Relaxed structures from a DFT study of interstitial Mo in CaF2 (Fm-3m)

They can include metastable forms and reference structures, such as a clean host or a free molecule. Learned potentials proposed many of the starting structures, and made any amorphous part.

A periodic cell (Ca20F40Mo, net moment 2 μB), relaxed in HSE06:
61
Lattice="-2.7192 5.4383 8.1575 8.1575 5.4383 2.7192 -8.1575 5.4383 -2.7192" pbc="T T T"
F -6.788 6.798 -1.414
Ca -2.719 2.718 -0.003
Ca -5.401 5.4 -0.043
Ca -2.719 8.157 -0.003
F -6.675 6.651 1.235
F -4.071 4.059 1.344
F -1.352 4.097 1.271
F 1.373 4.096 1.339
F -4.032 6.785 1.319
F -1.343 6.814 1.334
F 4.062 4.061 1.38
F 1.346 6.779 1.374
F 4.072 6.778 1.442
F -4.084 9.509 1.367
F -1.374 9.527 1.377
F 1.351 9.516 1.409
Ca 0.002 2.733 2.589
Ca 2.713 5.416 2.742
Ca -2.735 5.464 2.665
Ca -5.339 8.074 2.721
Mo -8.154 8.154 2.715
Ca -0.008 8.157 2.716
Ca -2.721 10.88 2.73
Ca 8.121 5.474 2.756
F -1.467 4.207 3.933
F 1.31 4.003 4.087
F -4.027 6.783 4.092
F 1.352 6.753 4.072
F 4.074 6.78 4.103
F 6.764 6.805 4.089
F -1.375 6.881 4.053
F -6.854 9.447 4.063
F 1.388 9.427 4.081
F -4.091 9.521 4.071
F -1.358 9.559 4.076
F -4.067 12.23 4.08
F -1.305 12.305 4.089
F -9.638 9.661 4.196
Ca -0.093 5.55 5.434
Ca 2.726 8.124 5.432
Ca -2.726 8.189 5.439
Ca 0.093 10.767 5.436
Ca -5.437 10.872 5.421
Ca -2.823 13.678 5.431
F -4.087 6.816 6.808
F 1.358 6.755 6.795
F -1.388 6.887 6.79
F 1.375 9.434 6.816
F -6.763 9.508 6.782
F -4.074 9.533 6.768
F 4.026 9.531 6.778
F -1.352 9.561 6.798
F -6.783 12.225 6.776
F -4.074 12.242 6.785
F -1.31 12.311 6.784
F 1.468 12.105 6.939
Ca -2.713 10.898 8.129
Ca 0.008 8.156 8.155
Ca 2.736 10.847 8.207
Ca -0.001 13.58 8.283
F 4.032 9.529 9.553

A periodic cell (Ca20F40Mo, charge -1, net moment 1 μB), relaxed in HSE06:
61
Lattice="-2.7192 5.4383 8.1575 8.1575 5.4383 2.7192 -8.1575 5.4383 -2.7192" pbc="T T T"
F -6.792 6.821 -1.49
Ca -5.384 5.378 -0.094
Ca -2.72 2.718 -0.003
Ca -2.719 8.156 -0.003
F -6.709 6.593 1.051
F -1.351 4.114 1.159
F -4.077 4.06 1.326
F 1.382 4.104 1.341
F -4.071 6.801 1.278
F -1.352 6.834 1.324
F 4.071 4.04 1.389
F 1.336 6.769 1.373
F -4.075 9.508 1.363
F -1.381 9.535 1.398
F 1.352 9.495 1.486
F 4.073 6.761 1.556
Ca -0.013 2.758 2.622
Ca -2.781 5.513 2.607
Ca -5.412 8.035 2.73
Mo -8.16 8.159 2.708
Ca 0.001 8.155 2.739
Ca 2.704 5.405 2.766
Ca 8.103 5.496 2.808
Ca -2.725 10.88 2.756
F -1.487 4.271 3.696
F -1.398 6.899 4.035
F -6.829 9.456 4.043
F 1.336 4.009 4.098
F 1.339 6.738 4.072
F -4.033 6.778 4.088
F 6.738 6.821 4.115
F 1.4 9.4 4.125
F -4.087 9.52 4.054
F -1.345 9.569 4.085
F -4.071 12.232 4.098
F -1.332 12.291 4.108
F 4.066 6.778 4.154
F -9.606 9.72 4.382
Ca -0.153 5.479 5.417
Ca -2.721 8.203 5.418
Ca -5.433 10.87 5.395
Ca -2.743 13.716 5.421
Ca 2.721 8.111 5.452
Ca 0.153 10.833 5.453
F -1.4 6.913 6.745
F -4.064 9.536 6.718
F 1.345 6.742 6.785
F -4.079 6.815 6.827
F 1.398 9.414 6.836
F -6.737 9.494 6.758
F 4.033 9.535 6.783
F -1.339 9.575 6.8
F -6.776 12.217 6.753
F -4.082 12.244 6.787
F -1.331 12.307 6.771
F 1.486 12.043 7.174
Ca 0 8.158 8.13
Ca -2.702 10.911 8.104
Ca 2.781 10.801 8.264
Ca 0.013 13.556 8.257
F 4.071 9.512 9.592

A periodic cell (Ca20F40Mo, charge -2), relaxed in HSE06:
61
Lattice="-2.7192 5.4383 8.1575 8.1575 5.4383 2.7192 -8.1575 5.4383 -2.7192" pbc="T T T"
F -6.769 6.792 -1.461
Ca -5.328 5.318 -0.117
Ca -2.718 2.719 -0.003
Ca -2.719 8.157 -0.002
Ca -0.11 5.319 0.111
F -6.465 6.56 1.094
F -4.061 4.046 1.345
F 1.387 4.084 1.255
F -3.926 6.747 1.314
F -3.917 9.567 1.316
F -1.417 4.04 1.428
F -1.334 6.793 1.398
F -1.329 9.519 1.398
F 1.332 6.791 1.456
F 1.333 9.521 1.458
Ca -5.414 8.156 2.521
Ca 2.83 5.556 2.602
Mo -8.163 8.159 2.721
Ca 0.206 2.717 2.777
Ca -2.715 5.418 2.755
Ca 8.049 5.557 2.831
Ca 0.019 8.155 2.761
Ca -2.714 10.895 2.755
F 1.712 4.289 3.804
F -6.774 9.509 4.021
F -1.389 4.07 4.134
F -4.062 6.786 4.077
F -1.375 6.801 4.059
F 4.096 6.829 4.064
F 6.74 6.835 4.146
F 1.385 6.853 4.109
F 1.386 9.444 4.109
F -4.063 9.528 4.078
F -1.374 9.515 4.058
F -4.094 12.223 4.075
F -1.385 12.247 4.13
F -9.857 9.74 4.345
Ca -0.002 5.444 5.438
Ca -2.714 8.159 5.419
Ca -5.444 10.857 5.396
Ca 0.005 10.875 5.431
Ca 2.715 8.155 5.452
Ca -2.743 13.595 5.63
F -6.739 9.477 6.725
F 1.388 12.248 6.74
F -4.096 6.829 6.806
F 1.375 6.802 6.812
F -1.386 6.864 6.763
F -4.095 9.485 6.807
F -1.383 9.458 6.759
F 1.375 9.516 6.811
F 4.062 9.527 6.793
F -6.827 12.232 6.753
F -4.239 12.186 6.835
F -1.709 12.019 7.063
Ca -0.019 8.159 8.11
Ca 2.715 10.896 8.115
Ca -0.205 13.595 8.093
F 1.418 12.274 9.444
F 1.334 9.52 9.472
F 3.923 9.567 9.555

A periodic cell (Ca20F40Mo, charge +6), relaxed in HSE06:
61
Lattice="-2.7192 5.4383 8.1575 8.1575 5.4383 2.7192 -8.1575 5.4383 -2.7192" pbc="T T T"
F -6.72 6.765 -1.25
Ca -5.348 5.367 -0.093
Ca -2.719 2.73 -0.003
Ca -2.72 8.153 0.002
Ca -0.089 5.368 0.09
F 1.286 6.767 1.241
F -4.056 4.093 1.269
F -4.196 6.762 1.311
F -1.442 6.785 1.337
F -1.444 9.519 1.347
F -4.157 9.555 1.308
F 1.291 9.56 1.27
F 1.432 4.123 1.444
F -1.397 4.099 1.482
F -6.821 8.798 1.525
F -7.375 6.668 1.773
Ca 0.038 2.722 2.272
Ca -2.793 5.502 2.625
Ca 2.827 5.493 2.611
Ca -0.108 8.152 2.576
Ca -2.814 10.837 2.621
Mo -8.163 8.152 2.711
Ca 8.053 5.49 2.821
Ca -4.914 8.161 2.756
F -7.368 9.624 3.656
F 1.409 6.757 3.934
F -6.845 7.485 3.915
F 1.393 9.419 3.947
F 4.103 6.802 3.98
F -1.471 6.897 4.045
F -1.502 9.554 4.036
F -4.035 12.186 3.993
F -4.123 6.749 4.161
F 6.76 6.778 4.189
F -4.176 9.562 4.174
F -1.327 12.944 4.22
F -0.783 4.196 4.49
Ca 2.852 8.158 5.312
Ca 0.003 6.13 5.438
Ca 0.002 10.168 5.438
Ca -3.248 13.596 5.403
Ca -5.362 10.937 5.53
Ca -2.849 8.158 5.56
F -0.809 12.108 6.355
F -1.337 14.244 6.621
F -6.76 9.537 6.671
F 4.178 9.562 6.701
F 1.476 6.896 6.831
F 1.506 9.552 6.839
F -6.714 12.224 6.818
F -3.966 12.199 6.847
F -4.1 6.801 6.892
F -1.406 6.756 6.938
F -1.39 9.418 6.927
F -4.099 9.53 6.885
Ca 0.11 8.153 8.296
Ca 2.816 10.839 8.252
Ca -0.035 13.601 8.59
F 1.398 12.218 9.398
F 1.446 9.519 9.527
F 4.155 9.554 9.567

A periodic cell (Ca20F40Mo, charge +6), relaxed in DD-RSH-CAM:
61
Lattice="-2.7192 5.4383 8.1575 8.1575 5.4383 2.7192 -8.1575 5.4383 -2.7192" pbc="T T T"
F -6.722 6.769 -1.258
Ca -5.343 5.37 -0.096
Ca -2.719 2.729 -0.003
Ca -2.72 8.153 0
Ca -0.094 5.371 0.092
F -4.056 4.089 1.265
F -4.181 6.761 1.312
F -1.444 6.787 1.34
F 1.287 6.771 1.25
F -1.447 9.519 1.345
F -4.144 9.554 1.312
F 1.293 9.555 1.274
F 1.428 4.118 1.44
F -1.394 4.1 1.473
F -6.819 8.759 1.548
F -7.416 6.676 1.787
Ca 0.033 2.722 2.26
Ca -2.799 5.497 2.62
Ca 2.832 5.49 2.611
Ca -0.115 8.156 2.586
Ca -2.813 10.841 2.618
Mo -8.161 8.148 2.71
Ca -4.899 8.157 2.749
Ca 8.046 5.488 2.822
F -7.408 9.619 3.638
F 1.411 6.757 3.94
F -6.84 7.526 3.892
F 4.104 6.802 3.978
F -1.465 6.892 4.047
F 1.391 9.422 3.952
F -1.496 9.555 4.035
F -4.042 12.191 3.993
F -4.115 6.753 4.161
F 6.764 6.778 4.181
F -4.167 9.557 4.172
F -1.332 12.985 4.245
F -0.74 4.19 4.507
Ca 2.841 8.157 5.306
Ca 0.002 6.135 5.437
Ca 0.001 10.17 5.437
Ca -3.262 13.593 5.409
Ca -5.357 10.934 5.535
Ca -2.839 8.157 5.566
F -0.766 12.117 6.342
F -1.336 14.207 6.596
F -6.763 9.537 6.679
F 4.169 9.557 6.702
F 1.468 6.892 6.829
F 1.498 9.555 6.839
F -6.712 12.225 6.816
F -3.98 12.198 6.846
F -4.102 6.802 6.894
F -1.409 6.756 6.933
F -1.388 9.421 6.922
F -4.099 9.526 6.888
Ca 0.118 8.156 8.288
Ca 2.816 10.841 8.255
Ca -0.031 13.6 8.603
F 1.395 12.218 9.407
F 1.448 9.52 9.529
F 4.143 9.553 9.563

A periodic cell (Ca20F40Mo, charge +5, net moment 1 μB), relaxed in DD-RSH-CAM:
61
Lattice="-2.7192 5.4383 8.1575 8.1575 5.4383 2.7192 -8.1575 5.4383 -2.7192" pbc="T T T"
F -6.739 6.772 -1.253
Ca -5.359 5.36 -0.092
Ca -2.72 2.722 -0.003
Ca -2.72 8.16 0.001
Ca -0.08 5.361 0.089
F 1.302 6.774 1.245
F -4.055 4.088 1.277
F -4.16 6.757 1.313
F -1.426 6.785 1.341
F 1.316 9.545 1.269
F -4.094 9.56 1.32
F 1.404 4.109 1.444
F -1.415 9.519 1.351
F -1.386 4.086 1.468
F -6.749 8.834 1.554
F -7.404 6.675 1.723
Ca 0.027 2.715 2.371
Ca -2.777 5.491 2.635
Ca 2.819 5.484 2.627
Ca -0.079 8.154 2.588
Ca -2.789 10.861 2.641
Mo -8.16 8.152 2.706
Ca -4.93 8.162 2.745
Ca 8.059 5.483 2.807
F -7.383 9.618 3.696
F -6.771 7.444 3.877
F 1.41 6.758 3.958
F 4.105 6.804 4
F -1.439 6.904 4.046
F 1.389 9.419 3.97
F -1.479 9.554 4.04
F -4.079 12.192 4.008
F -4.079 6.754 4.149
F 6.778 6.784 4.163
F -4.154 9.559 4.169
F -1.4 12.907 4.255
F -0.75 4.192 4.436
Ca 2.831 8.158 5.327
Ca 0.001 6.065 5.439
Ca 0.001 10.241 5.44
Ca -3.227 13.597 5.416
Ca -2.829 8.159 5.548
Ca -5.38 10.93 5.522
F -0.782 12.122 6.406
F -1.398 14.296 6.582
F -6.774 9.523 6.681
F 4.157 9.558 6.708
F 1.44 6.902 6.831
F 1.482 9.552 6.837
F -6.732 12.223 6.817
F -4 12.195 6.846
F -4.104 6.803 6.872
F -1.41 6.759 6.917
F -1.388 9.42 6.906
F -4.102 9.526 6.877
Ca 2.792 10.858 8.235
Ca 0.081 8.154 8.287
Ca -0.027 13.591 8.491
F 1.378 12.223 9.422
F 1.417 9.519 9.525
F 4.095 9.558 9.558

A periodic cell (Ca20F40Mo, charge +4, net moment 2 μB), relaxed in DD-RSH-CAM:
61
Lattice="-2.7192 5.4383 8.1575 8.1575 5.4383 2.7192 -8.1575 5.4383 -2.7192" pbc="T T T"
F -6.756 6.778 -1.335
Ca -5.379 5.403 -0.076
Ca -2.722 2.718 -0.019
Ca -0.066 5.402 0.039
Ca -2.723 8.157 -0.02
F -4.076 4.081 1.292
F -4.137 6.783 1.319
F -1.411 6.794 1.335
F 1.312 6.778 1.296
F -4.137 9.53 1.32
F -1.411 9.52 1.335
F 1.312 9.536 1.296
F -1.384 4.092 1.397
F 1.401 4.098 1.384
F -6.991 6.986 1.535
Ca 0.019 2.718 2.376
Ca -2.78 5.472 2.637
Ca 2.778 5.472 2.643
Ca -0.078 8.157 2.645
Ca -2.78 10.841 2.637
Mo -8.158 8.157 2.696
Ca -5.118 8.157 2.72
Ca 8.091 5.473 2.758
F -9.329 9.324 3.864
F -6.997 9.325 3.869
F 1.365 6.791 3.997
F 4.081 6.794 4.011
F 1.364 9.522 3.997
F -4.039 12.215 4.015
F -4.126 6.778 4.104
F -1.425 6.791 4.052
F 6.774 6.783 4.116
F -4.126 9.535 4.104
F -1.425 9.523 4.052
F -1.169 3.887 4.251
F 1.166 3.889 4.254
F -1.169 12.426 4.251
Ca 2.771 8.157 5.345
Ca -0.002 5.815 5.418
Ca -0.002 10.498 5.418
Ca -3.05 13.595 5.396
Ca -2.778 8.157 5.494
Ca -5.384 10.911 5.482
F -1.171 12.427 6.583
F 1.16 12.426 6.589
F -6.78 9.53 6.723
F 4.119 9.536 6.734
F -4.087 6.793 6.827
F -1.37 6.79 6.84
F 1.418 6.791 6.786
F -4.088 9.52 6.827
F -1.37 9.523 6.84
F 1.418 9.523 6.786
F -6.752 12.232 6.784
F -4.025 12.222 6.8
Ca 0.071 8.157 8.194
Ca 2.774 10.841 8.201
Ca -0.024 13.595 8.466
F 1.377 12.221 9.442
F 1.405 9.52 9.503
F 4.132 9.53 9.519

A periodic cell (Ca20F40Mo, charge +3, net moment 1 μB), relaxed in DD-RSH-CAM:
61
Lattice="-2.7192 5.4383 8.1575 8.1575 5.4383 2.7192 -8.1575 5.4383 -2.7192" pbc="T T T"
F -6.772 6.781 -1.343
Ca -5.4 5.418 -0.055
Ca -2.723 2.718 -0.019
Ca -0.045 5.418 0.016
Ca -2.722 8.157 -0.019
F -4.076 4.084 1.304
F -4.118 6.785 1.33
F -1.399 6.791 1.335
F 1.327 6.78 1.305
F -4.118 9.529 1.33
F -1.399 9.523 1.335
F 1.327 9.533 1.305
F -1.373 4.09 1.376
F 1.386 4.094 1.376
F -6.955 6.932 1.502
Ca 0.009 2.718 2.454
Ca -0.056 8.157 2.639
Ca -2.758 5.457 2.658
Ca 2.758 5.457 2.664
Ca 8.112 5.457 2.735
Mo -8.161 8.157 2.699
Ca -5.195 8.157 2.712
Ca -2.758 10.857 2.658
F -9.366 9.381 3.898
F -6.963 9.381 3.905
F 1.365 6.803 4.011
F 4.081 6.791 4.024
F 1.365 9.51 4.011
F -4.047 12.219 4.03
F -4.117 6.781 4.089
F -1.412 6.803 4.051
F 6.785 6.785 4.096
F -4.117 9.533 4.089
F -1.412 9.51 4.051
F -1.201 3.943 4.214
F 1.202 3.943 4.221
F -1.201 12.37 4.214
Ca -0.003 5.762 5.419
Ca 2.776 8.157 5.366
Ca -0.003 10.551 5.419
Ca -2.968 13.595 5.406
Ca -2.782 8.157 5.472
Ca -5.406 10.895 5.461
F -1.208 12.371 6.617
F 1.194 12.371 6.624
F -6.791 9.529 6.742
F 4.111 9.533 6.749
F -4.087 6.791 6.814
F -1.371 6.803 6.827
F 1.405 6.803 6.787
F -4.087 9.523 6.814
F -1.371 9.51 6.827
F 1.405 9.51 6.787
F -6.765 12.229 6.784
F -4.045 12.223 6.788
Ca 0.05 8.157 8.199
Ca 2.751 10.857 8.18
Ca -0.016 13.595 8.385
F 1.392 9.523 9.503
F 4.112 9.528 9.508
F 1.366 12.223 9.461

A periodic cell (Ca20F40Mo, charge +2), relaxed in DD-RSH-CAM:
61
Lattice="-2.7192 5.4383 8.1575 8.1575 5.4383 2.7192 -8.1575 5.4383 -2.7192" pbc="T T T"
F -6.773 6.782 -1.348
Ca -2.719 2.718 -0.002
Ca -5.414 5.43 -0.017
Ca -0.024 5.431 0.011
Ca -2.718 8.157 -0.003
F -4.074 4.082 1.338
F -4.093 6.785 1.349
F 1.336 6.781 1.342
F -4.093 9.528 1.349
F 1.336 9.532 1.341
F -1.367 4.091 1.37
F 1.384 4.093 1.372
F -1.378 6.793 1.352
F -1.378 9.52 1.352
F -6.892 6.897 1.459
Ca 0.011 2.718 2.502
Ca -2.733 5.444 2.692
Ca 2.744 5.445 2.702
Ca 8.133 5.444 2.731
Mo -8.158 8.154 2.719
Ca -5.226 8.157 2.728
Ca -0.035 8.157 2.681
Ca -2.733 10.869 2.692
F 1.367 6.798 4.047
F -9.422 9.418 3.972
F -6.901 9.417 3.98
F 1.367 9.516 4.048
F -4.093 6.781 4.1
F -1.388 6.798 4.068
F 4.083 6.793 4.057
F 6.79 6.784 4.089
F -4.093 9.532 4.1
F -1.388 9.516 4.068
F -4.063 12.22 4.052
F -1.255 3.979 4.171
F 1.264 3.978 4.179
F -1.256 12.335 4.17
Ca 0 5.659 5.436
Ca 2.755 8.156 5.4
Ca 0 10.657 5.436
Ca -2.931 13.594 5.425
Ca -2.754 8.157 5.471
Ca -5.424 10.883 5.459
F -1.266 12.334 6.692
F 1.258 12.334 6.701
F -4.083 6.793 6.813
F -1.368 6.798 6.824
F 1.389 6.798 6.803
F -6.79 9.529 6.781
F -4.083 9.52 6.814
F -1.367 9.515 6.824
F 1.389 9.516 6.802
F 4.094 9.532 6.771
F -6.779 12.231 6.8
F -4.066 12.223 6.803
Ca 0.035 8.157 8.189
Ca 2.733 10.869 8.179
Ca -0.012 13.595 8.366
F 1.378 9.52 9.519
F 4.093 9.529 9.521
F 1.367 12.223 9.5

A periodic cell (Ca20F40Mo, charge +1, net moment 1 μB), relaxed in DD-RSH-CAM:
61
Lattice="-2.7192 5.4383 8.1575 8.1575 5.4383 2.7192 -8.1575 5.4383 -2.7192" pbc="T T T"
F -6.773 6.786 -1.425
Ca -2.719 2.719 -0.003
Ca -5.39 5.405 -0.03
Ca -0.005 5.447 0.001
Ca -2.719 8.157 -0.003
F 1.374 4.092 1.347
F -6.683 6.667 1.26
F -4.001 6.769 1.348
F -4.075 9.52 1.346
F -4.057 4.061 1.351
F -1.346 4.074 1.375
F 4.064 4.09 1.361
F -1.345 6.785 1.353
F 1.345 6.783 1.366
F -1.375 9.514 1.363
F 1.334 9.527 1.42
Ca 0.053 2.676 2.555
Ca -2.703 5.423 2.712
Ca 2.725 5.43 2.712
Ca 8.109 5.468 2.742
Ca -5.274 8.103 2.675
Ca -0.022 8.134 2.706
Mo -8.156 8.155 2.714
Ca -2.726 10.87 2.71
F -6.918 9.484 4.038
F 1.335 3.94 4.106
F 1.356 6.734 4.077
F -4.078 6.781 4.092
F -1.391 6.806 4.07
F 4.079 6.782 4.063
F 6.769 6.795 4.092
F 1.379 9.409 4.075
F -4.114 9.522 4.075
F -1.386 9.509 4.059
F -4.044 12.23 4.076
F -1.24 12.267 4.114
F -1.316 4.041 4.184
F -9.631 9.646 4.171
Ca 2.751 8.132 5.419
Ca 0.053 10.705 5.383
Ca -5.432 10.882 5.442
Ca -0.052 5.61 5.488
Ca -2.75 8.181 5.451
Ca -2.885 13.648 5.476
F 1.316 12.272 6.688
F -4.1 6.814 6.801
F 1.386 6.805 6.812
F -1.379 6.904 6.797
F -6.769 9.519 6.779
F -4.078 9.532 6.808
F 1.391 9.507 6.801
F 4.077 9.533 6.778
F -1.356 9.58 6.794
F -6.782 12.237 6.789
F -4.083 12.231 6.806
F -1.334 12.374 6.764
Ca 0.023 8.178 8.165
Ca 2.703 10.89 8.159
Ca -0.053 13.638 8.317
F 4.001 9.545 9.523
F 1.346 12.24 9.496

A periodic cell (Ca20F40Mo, net moment 2 μB), relaxed in DD-RSH-CAM:
61
Lattice="-2.7192 5.4383 8.1575 8.1575 5.4383 2.7192 -8.1575 5.4383 -2.7192" pbc="T T T"
F -6.79 6.799 -1.414
Ca -2.72 2.718 -0.003
Ca -5.403 5.403 -0.041
Ca -2.719 8.157 -0.004
F -6.679 6.655 1.237
F -4.071 4.062 1.344
F -1.353 4.095 1.273
F 1.372 4.094 1.337
F -4.034 6.788 1.321
F -1.345 6.813 1.335
F 4.063 4.062 1.378
F 1.347 6.78 1.376
F 4.074 6.779 1.44
F -4.081 9.509 1.366
F -1.373 9.525 1.375
F 1.352 9.515 1.408
Ca 0.001 2.732 2.584
Ca 2.713 5.417 2.741
Ca -2.736 5.464 2.667
Ca -5.339 8.081 2.721
Mo -8.153 8.153 2.715
Ca -0.008 8.157 2.717
Ca -2.72 10.881 2.729
Ca 8.123 5.471 2.753
F -1.464 4.203 3.934
F 1.316 4.009 4.077
F -4.029 6.786 4.09
F 1.353 6.757 4.073
F 4.075 6.782 4.102
F 6.767 6.804 4.083
F -1.374 6.876 4.055
F 1.385 9.431 4.081
F -6.848 9.453 4.073
F -4.087 9.521 4.072
F -1.359 9.554 4.076
F -4.071 12.23 4.079
F -1.311 12.3 4.079
F -9.634 9.657 4.194
Ca -0.086 5.551 5.436
Ca 2.725 8.128 5.432
Ca -2.724 8.185 5.439
Ca 0.087 10.766 5.435
Ca -5.438 10.871 5.423
Ca -2.824 13.671 5.43
F -4.086 6.814 6.808
F 1.359 6.76 6.795
F -1.386 6.883 6.791
F 1.373 9.438 6.815
F -6.765 9.509 6.788
F -4.074 9.53 6.769
F 4.028 9.529 6.78
F -1.353 9.557 6.798
F -6.785 12.226 6.777
F -4.077 12.241 6.786
F -1.316 12.306 6.794
F 1.465 12.109 6.939
Ca -2.713 10.897 8.13
Ca 0.008 8.156 8.153
Ca 2.737 10.847 8.205
Ca 0 13.581 8.289
F 4.034 9.526 9.551

A periodic cell (Ca20F40Mo, charge -1, net moment 1 μB), relaxed in DD-RSH-CAM:
61
Lattice="-2.7192 5.4383 8.1575 8.1575 5.4383 2.7192 -8.1575 5.4383 -2.7192" pbc="T T T"
F -6.696 6.88 -1.587
F -4.047 6.785 -1.347
Ca -5.458 5.399 -0.086
Ca -2.646 2.791 0.003
Ca -2.692 8.165 0.003
F -4.014 4.124 1.314
F -1.305 4.119 1.334
F -4.128 6.836 1.322
F -1.369 6.831 1.338
F 1.389 9.496 1.274
F -1.321 9.555 1.338
F 4.129 3.997 1.436
F 1.341 4.075 1.394
F -3.977 9.603 1.377
F 1.284 6.829 1.508
F 4.207 6.845 1.553
Ca 0.041 2.644 2.579
Ca 2.766 5.408 2.652
Ca -2.69 5.471 2.687
Ca -0.003 8.236 2.696
Ca -2.624 10.959 2.743
Mo -8.066 8.158 2.753
Ca -5.178 8.245 2.78
F 0.714 11.49 3.313
F 6.818 6.826 4.037
F -1.304 6.896 4.029
F -6.788 9.627 3.954
F -9.621 9.73 3.98
F 1.437 3.839 4.062
F -1.336 4.2 4.053
F 1.472 6.634 4.112
F -3.962 6.841 4.079
F 4.177 6.833 4.13
F 1.476 9.262 4.059
F -4.01 9.619 4.127
F -1.354 9.556 4.052
F -4.073 12.267 4.102
F -1.41 12.439 4.181
Ca -0.013 5.624 5.449
Ca 2.807 8.1 5.407
Ca -2.715 8.201 5.439
Ca 0.137 10.715 5.439
Ca -2.86 13.736 5.442
Ca -5.444 10.921 5.455
F -1.336 6.93 6.721
F 1.497 9.39 6.717
F -6.77 9.5 6.746
F -1.413 9.536 6.717
F 4.086 9.588 6.745
F 1.379 6.835 6.831
F -4.043 6.864 6.775
F -4.058 9.593 6.809
F -4.084 12.288 6.8
F -1.457 12.543 6.775
Ca -2.697 5.497 8.124
Ca 0.038 8.314 8.124
Ca -2.569 10.942 8.133
Ca 2.557 10.917 8.121
F 0.16 11.036 8.05
Ca 0.045 13.377 8.325
F 4.004 9.601 9.508

A periodic cell (Ca20F40Mo, charge -2), relaxed in DD-RSH-CAM:
61
Lattice="-2.7192 5.4383 8.1575 8.1575 5.4383 2.7192 -8.1575 5.4383 -2.7192" pbc="T T T"
F -6.694 6.762 -1.723
F -4.006 4.131 -1.238
Ca -0.001 5.474 0.034
Ca -5.499 5.594 -0.025
Ca -2.808 8.154 0.001
Ca -2.741 2.771 0.064
F -5.538 7.99 0.145
F 1.352 4.15 1.242
F -1.325 9.495 1.337
F -4.045 4.062 1.432
F -3.896 6.64 1.408
F -1.328 6.807 1.368
F 1.328 6.779 1.431
F -3.887 9.614 1.414
F -1.319 4.074 1.45
F 4.044 6.824 1.476
F 1.483 9.485 1.512
Ca -5.236 8.116 2.524
Ca 0.307 2.537 2.617
Ca 0.03 8.27 2.724
Ca -2.616 10.976 2.741
Ca 2.648 5.293 2.819
Ca -2.622 5.406 2.794
Ca 8.09 5.462 2.761
Mo -8.088 8.342 2.762
F 0.332 11.175 2.989
F -1.322 6.926 4.012
F 6.753 6.852 4.028
F -4.001 6.754 4.099
F 1.437 6.864 4.05
F -4.171 9.511 4.11
F -1.492 9.537 4.089
F -4.092 12.215 4.139
F 4.109 6.812 4.153
F -1.429 12.5 4.226
F -6.648 7.234 4.254
F 1.383 9.393 4.266
F -7.197 9.803 4.36
F -1.557 4.264 4.482
Ca -0.028 10.843 5.278
Ca 0.039 5.701 5.409
Ca -2.769 8.177 5.448
Ca 2.788 8.172 5.442
Ca -5.48 10.851 5.435
Ca -2.885 13.661 5.569
F -1.506 6.751 6.662
F -1.377 9.482 6.744
F -6.691 12.237 6.691
F -4.143 6.873 6.817
F 1.36 7.022 6.781
F 3.993 9.514 6.843
F -4.065 9.571 6.834
F 1.288 9.775 6.872
F -1.287 12.196 6.865
F -4.085 12.257 6.861
F -1.7 14.748 7.15
Ca 0.06 8.277 8.196
Ca 2.671 11.01 8.176
Ca -0.04 13.616 8.376
F 1.359 9.613 9.512
F 3.912 9.6 9.537

A periodic cell (Ca20F40Mo, charge -2), relaxed in HSE06:
61
Lattice="-2.7192 5.4383 8.1575 8.1575 5.4383 2.7192 -8.1575 5.4383 -2.7192" pbc="T T T"
F -6.692 6.773 -1.673
F -4.084 4.139 -1.261
Ca -5.561 5.604 0.01
Ca -2.867 8.162 0.024
Ca -2.761 2.778 0.062
Ca -0.028 5.485 0.051
Ca -0.07 10.907 0.114
F -5.501 8.087 0.152
F 1.34 4.173 1.269
F -1.327 4.1 1.442
F -3.95 6.657 1.439
F -1.342 6.835 1.386
F 4.066 6.83 1.448
F -1.381 9.483 1.358
F 1.405 9.476 1.408
F -3.933 9.669 1.437
F -4.028 4.068 1.45
F 1.345 6.793 1.469
Ca -5.288 8.185 2.549
Ca 0.274 2.578 2.64
Mo -8.076 8.263 2.709
Ca 2.66 5.315 2.812
Ca -2.652 5.415 2.787
Ca 0.018 8.26 2.754
Ca -2.585 10.972 2.779
F 0.204 11.131 2.9
F 6.713 6.885 4.037
F -4.066 6.813 4.121
F 1.374 6.82 4.114
F 4.066 6.819 4.144
F -1.36 6.87 4.054
F -1.437 9.5 4.128
F -4.094 9.569 4.117
F -4.072 12.256 4.145
F 1.491 9.447 4.174
F -6.892 9.547 4.204
F -1.437 4.156 4.307
F -9.654 9.637 4.253
F -1.438 12.447 4.259
Ca 0.036 10.864 5.297
Ca -0.01 5.604 5.476
Ca -2.758 8.203 5.468
Ca 2.768 8.167 5.482
Ca -5.449 10.876 5.451
Ca -2.84 13.68 5.588
F -1.408 6.92 6.728
F -6.721 12.222 6.718
F -4.116 6.853 6.821
F 1.38 6.873 6.823
F -4.102 9.556 6.847
F -1.378 9.593 6.785
F 1.37 9.599 6.806
F 4.045 9.555 6.867
F -4.127 12.264 6.861
F -1.429 12.296 6.929
F 1.312 12.357 6.864
Ca 0.032 8.257 8.173
Ca 2.689 10.971 8.172
Ca -0.029 13.612 8.325
F 1.38 9.626 9.472
F 3.969 9.585 9.583
